Relaxed structures: YScIn2N4

In YScIn2N4, one Y atom in 4 was replaced by Sr, Zr or La. All runs used one cell of 32 atoms, in which the atoms and the lattice relaxed.

YScIn2N4 (P21/m), relaxed in r2SCAN:
{"group": "P2_1/m", "cell": {"a": 5.695, "b": 3.323, "c": 10.983, "beta": 99.31}, "sites": [["In", "2e", 0.1249, 0.25, 0.1203], ["In", "2e", 0.1297, 0.75, 0.6266], ["N", "2e", 0.0128, 0.25, 0.7571], ["N", "2e", 0.2473, 0.25, 0.5005], ["N", "2e", 0.2582, 0.75, 0.9979], ["N", "2e", 0.4965, 0.75, 0.7594], ["Sc", "2e", 0.3703, 0.25, 0.8784], ["Y", "2e", 0.3674, 0.75, 0.3687]]}

YScIn2N4 (P21/m), relaxed in PBEsol:
{"group": "P2_1/m", "cell": {"a": 5.663, "b": 3.31, "c": 10.933, "beta": 99.15}, "sites": [["In", "2e", 0.1256, 0.25, 0.1205], ["In", "2e", 0.1304, 0.75, 0.6264], ["N", "2e", 0.0132, 0.25, 0.7572], ["N", "2e", 0.249, 0.25, 0.5002], ["N", "2e", 0.2601, 0.75, 0.9975], ["N", "2e", 0.4964, 0.75, 0.7595], ["Sc", "2e", 0.3701, 0.25, 0.8786], ["Y", "2e", 0.3671, 0.75, 0.3685]]}

Sr substituting for Y in YScIn2N4 (P21/m), 1 in 4, relaxed in r2SCAN:
32
Lattice="-5.7156 3.3306 -0.0266 5.7156 3.3306 0.0266 1.8554 -3.3306 -10.8998" pbc="T T T"
In 2.347 -0.84 -9.582
Sc -0.487 0.833 -9.59
Sc 5.214 0.833 -9.573
In 2.347 2.505 -9.582
N -1.385 -0.903 -8.369
N 4.33 -0.763 -8.342
N 6.975 0.833 -8.293
N 1.325 0.833 -8.244
Sr -2.447 0.833 -6.894
Y 3.278 0.833 -6.874
In 0.422 -0.83 -6.821
In 0.422 2.495 -6.821
N 2.303 -0.776 -5.364
N -0.427 0.833 -5.39
N 5.221 0.833 -5.44
N 2.303 2.441 -5.364
In 1.425 0.833 -4.056
In 1.442 4.163 -4.078
Y -1.421 2.496 -4.031
Y 4.295 2.5 -4.005
N -5.193 2.487 -2.654
N 0.523 2.509 -2.627
N -2.428 4.163 -2.612
N 3.29 4.163 -2.601
In -0.49 0.833 -1.312
Sc -3.371 2.498 -1.346
Sc 2.345 2.498 -1.319
In -0.485 4.163 -1.314
N -1.464 2.514 -0.011
N 4.252 2.482 0.016
N -4.231 4.163 -0.042
N 1.464 4.163 -0.038

Sr substituting for Y in YScIn2N4 (P21/m), 1 in 4, relaxed in PBEsol:
32
Lattice="-5.6818 3.3179 -0.0334 5.6818 3.3179 0.0334 1.8312 -3.3179 -10.8529" pbc="T T T"
Sc -0.492 0.829 -9.556
In 2.325 -0.836 -9.536
Sc 5.172 0.829 -9.535
In 2.325 2.495 -9.536
N -1.382 -0.9 -8.334
N 4.3 -0.759 -8.3
N 6.923 0.829 -8.254
N 1.308 0.829 -8.213
Sr -2.445 0.829 -6.871
In 0.406 -0.826 -6.791
Y 3.249 0.829 -6.843
In 0.406 2.485 -6.791
N -0.443 0.829 -5.364
N 5.172 0.829 -5.405
N 2.292 -0.773 -5.347
N 2.292 2.432 -5.347
In 1.432 4.147 -4.061
In 1.414 0.829 -4.037
Y -1.416 2.487 -4.014
Y 4.266 2.49 -3.98
N -5.164 2.477 -2.647
N 0.517 2.5 -2.613
N -2.42 4.147 -2.604
N 3.265 4.147 -2.586
In -0.491 0.829 -1.31
Sc -3.353 2.49 -1.342
Sc 2.329 2.487 -1.309
In -0.485 4.147 -1.311
N -1.47 2.504 -0.009
N 4.212 2.473 0.024
N -4.191 4.147 -0.05
N 1.467 4.147 -0.037

Sr substituting for Y in YScIn2N4 (P21/m), 1 in 4, relaxed in HSE06:
32
Lattice="-5.6992 3.3202 -0.0224 5.6992 3.3202 0.0224 1.8579 -3.3202 -10.8637" pbc="T T T"
In 2.347 -0.837 -9.551
Sc -0.478 0.83 -9.553
In 2.347 2.497 -9.551
Sc 5.206 0.83 -9.539
N -1.375 -0.899 -8.336
N 4.324 -0.761 -8.314
N 6.964 0.83 -8.269
N 1.329 0.83 -8.214
Sr -2.435 0.83 -6.868
Y 3.271 0.83 -6.852
In 0.425 -0.827 -6.795
In 0.425 2.487 -6.795
N -0.42 0.83 -5.372
N 5.211 0.83 -5.425
N 2.296 -0.775 -5.349
N 2.296 2.435 -5.349
In 1.442 4.15 -4.068
In 1.423 0.83 -4.049
Y -1.413 2.487 -4.018
Y 4.286 2.493 -3.996
N -5.178 2.479 -2.642
N 0.521 2.502 -2.619
N -2.42 4.15 -2.603
N 3.282 4.15 -2.596
In -0.487 0.83 -1.307
Sc -3.36 2.49 -1.34
Sc 2.34 2.491 -1.318
In -0.482 4.15 -1.307
N -1.456 2.506 -0.009
N 4.243 2.475 0.013
N -4.219 4.15 -0.04
N 1.456 4.15 -0.038

Zr substituting for Y in YScIn2N4 (P21/m), 1 in 4, relaxed in r2SCAN:
32
Lattice="-5.6956 3.306 -0.0227 5.6956 3.306 0.0227 1.8555 -3.306 -10.7888" pbc="T T T"
N 0.383 -0.835 -10.767
N 6.078 -0.818 -10.745
In 2.33 -0.825 -9.491
In 2.33 2.478 -9.491
Sc -0.515 0.826 -9.45
Sc 5.188 0.826 -9.447
N -1.445 -0.768 -8.157
N 1.334 0.827 -8.163
N -1.445 2.421 -8.157
N -4.284 0.827 -8.127
Zr -2.379 0.827 -6.85
In 0.444 -0.835 -6.765
Y 3.267 0.827 -6.802
In 0.444 2.488 -6.765
N -0.565 0.827 -5.489
N -3.344 2.426 -5.448
N 2.352 2.533 -5.426
N -0.477 4.133 -5.417
In 1.441 0.827 -4.006
Y -1.418 2.476 -3.997
Y 4.277 2.483 -3.974
In 1.426 4.133 -4.025
N -5.171 2.489 -2.664
N 0.525 2.47 -2.641
N -2.424 4.133 -2.619
N 3.269 4.133 -2.587
In -0.49 0.826 -1.3
Sc -3.345 2.479 -1.322
Sc 2.35 2.48 -1.299
In -0.494 4.133 -1.296
N -4.226 4.133 -0.032
N 1.489 4.133 0.005

Zr substituting for Y in YScIn2N4 (P21/m), 1 in 4, relaxed in PBEsol:
32
Lattice="-5.6679 3.2921 -0.0286 5.6679 3.2921 0.0286 1.8353 -3.2921 -10.7379" pbc="T T T"
N 0.357 -0.831 -10.713
N 6.025 -0.815 -10.685
In 2.312 -0.822 -9.445
Sc -0.524 0.823 -9.409
Sc 5.156 0.823 -9.399
In 2.312 2.468 -9.445
N -1.446 -0.764 -8.122
N -4.274 0.823 -8.097
N 1.317 0.823 -8.125
N -1.446 2.41 -8.122
Zr -2.377 0.823 -6.817
Y 3.242 0.823 -6.771
In 0.43 -0.832 -6.734
In 0.43 2.478 -6.734
N -0.577 0.823 -5.46
N 5.177 0.823 -5.361
N -3.319 2.413 -5.434
N 2.349 2.526 -5.406
In 1.434 0.823 -3.99
Y -1.413 2.466 -3.978
In 1.418 4.115 -4.003
Y 4.255 2.472 -3.949
N -5.146 2.479 -2.656
N 0.522 2.459 -2.628
N -2.416 4.115 -2.609
N 3.249 4.115 -2.571
In -0.492 0.823 -1.296
Sc -3.331 2.469 -1.318
Sc 2.337 2.47 -1.289
In -0.496 4.115 -1.291
N -4.195 4.115 -0.04
N 1.494 4.115 0.003

Zr substituting for Y in YScIn2N4 (P21/m), 1 in 4, relaxed in HSE06:
32
Lattice="-5.6758 3.2938 -0.0209 5.6758 3.2938 0.0209 1.8523 -3.2938 -10.7515" pbc="T T T"
N 0.386 -0.832 -10.729
N 6.062 -0.815 -10.708
In 2.326 -0.822 -9.458
In 2.326 2.469 -9.458
Sc -0.508 0.823 -9.414
Sc 5.176 0.823 -9.411
N -1.436 -0.765 -8.128
N -4.265 0.823 -8.096
N 1.334 0.823 -8.133
N -1.436 2.411 -8.128
Zr -2.369 0.823 -6.826
Y 3.258 0.823 -6.779
In 0.445 -0.832 -6.738
In 0.445 2.479 -6.738
N -0.563 0.823 -5.469
N -3.333 2.418 -5.426
N 2.342 2.523 -5.406
N -0.472 4.117 -5.398
In 1.438 0.823 -3.993
Y -1.412 2.468 -3.985
Y 4.264 2.473 -3.964
In 1.422 4.117 -4.013
N -5.154 2.481 -2.655
N 0.522 2.46 -2.634
N -2.415 4.117 -2.609
N 3.258 4.117 -2.579
In -0.489 0.823 -1.296
Sc -3.335 2.469 -1.319
Sc 2.341 2.471 -1.298
In -0.493 4.117 -1.291
N -4.214 4.117 -0.032
N 1.48 4.117 0.003

La substituting for Y in YScIn2N4 (P21/m), 1 in 4, relaxed in r2SCAN:
32
Lattice="-5.7244 3.3435 -0.0321 5.7244 3.3435 0.0321 1.8477 -3.3435 -10.9011" pbc="T T T"
N 0.376 -0.823 -10.901
N 6.1 -0.849 -10.869
In 2.338 -0.829 -9.608
Sc -0.468 0.836 -9.633
Sc 5.214 0.836 -9.571
In 2.338 2.501 -9.608
N -1.414 -0.894 -8.344
N 4.31 -0.778 -8.312
N 6.994 0.836 -8.281
N 1.319 0.836 -8.24
La -2.473 0.836 -6.914
Y 3.274 0.836 -6.871
In 0.406 -0.831 -6.831
In 0.406 2.503 -6.831
N -0.488 4.179 -5.466
N 2.318 -0.792 -5.38
N -0.459 0.836 -5.409
N 2.318 2.464 -5.38
In 1.43 0.836 -4.051
Y -1.415 2.514 -4.003
Y 4.31 2.501 -3.971
In 1.434 4.179 -4.048
N -5.203 2.502 -2.662
N 0.521 2.513 -2.63
N -2.431 4.179 -2.625
N 3.292 4.179 -2.602
Sc -3.384 2.509 -1.351
In -0.493 0.836 -1.31
Sc 2.341 2.506 -1.318
In -0.487 4.179 -1.321
N -4.235 4.179 -0.047
N 1.473 4.179 -0.03

La substituting for Y in YScIn2N4 (P21/m), 1 in 4, relaxed in PBEsol:
32
Lattice="-5.6891 3.3304 -0.0396 5.6891 3.3304 0.0396 1.8218 -3.3304 -10.853" pbc="T T T"
N 0.348 -0.821 -10.85
N 6.037 -0.844 -10.81
In 2.315 -0.827 -9.56
Sc -0.474 0.833 -9.596
In 2.315 2.492 -9.56
Sc 5.169 0.833 -9.532
N -1.417 -0.89 -8.311
N 4.273 -0.775 -8.271
N 1.297 0.833 -8.204
N 6.936 0.833 -8.238
La -2.471 0.833 -6.891
In 0.389 -0.828 -6.801
Y 3.245 0.833 -6.84
In 0.389 2.493 -6.801
N 2.309 -0.789 -5.36
N -0.477 0.833 -5.385
N 2.309 2.455 -5.36
N -0.502 4.163 -5.438
In 1.42 0.833 -4.033
Y -1.409 2.504 -3.986
In 1.425 4.163 -4.032
Y 4.28 2.491 -3.947
N -5.172 2.492 -2.657
N 0.517 2.503 -2.617
N -2.42 4.163 -2.616
N 3.268 4.163 -2.586
In -0.494 0.833 -1.307
Sc -3.367 2.5 -1.347
Sc 2.322 2.496 -1.308
In -0.489 4.163 -1.318
N -4.197 4.163 -0.056
N 1.475 4.163 -0.032

La substituting for Y in YScIn2N4 (P21/m), 1 in 4, relaxed in HSE06:
32
Lattice="-5.706 3.3323 -0.029 5.706 3.3323 0.029 1.8475 -3.3323 -10.8641" pbc="T T T"
N 0.382 -0.821 -10.863
N 6.088 -0.845 -10.834
In 2.335 -0.827 -9.575
Sc -0.462 0.833 -9.594
In 2.335 2.493 -9.575
Sc 5.203 0.833 -9.537
N -1.407 -0.888 -8.311
N 4.3 -0.778 -8.282
N 6.979 0.833 -8.252
N 1.321 0.833 -8.211
La -2.461 0.833 -6.886
In 0.408 -0.829 -6.806
Y 3.265 0.833 -6.848
In 0.408 2.495 -6.806
N 2.311 -0.79 -5.365
N -0.453 0.833 -5.392
N 2.311 2.457 -5.365
N -0.482 4.165 -5.446
In 1.428 0.833 -4.041
Y -1.406 2.506 -3.989
Y 4.3 2.493 -3.96
In 1.431 4.165 -4.036
N -5.187 2.493 -2.652
N 0.52 2.505 -2.623
N -2.421 4.165 -2.617
N 3.283 4.165 -2.597
In -0.49 0.833 -1.306
Sc -3.371 2.501 -1.346
Sc 2.335 2.497 -1.317
In -0.485 4.165 -1.316
N -4.223 4.165 -0.045
N 1.467 4.165 -0.031
